Relaxed structures: YNbO4

The crystal structure of YNbO4 was changed from I41/a to P2/c or C2/c. The composition was held, and the atoms and the lattice relaxed within each structure's symmetry.

YNbO4 (P2/c), relaxed in LDA (SIESTA):
{"group": "P2/c", "cell": {"a": 5.064, "b": 5.338, "c": 5.243, "beta": 96.15}, "sites": [["Nb", "2f", 0.5, 0.2975, 0.25], ["O", "4g", 0.2512, 0.0733, 0.0951], ["O", "4g", 0.2626, 0.4443, 0.4819], ["Y", "2e", 0, 0.2405, 0.75]]}
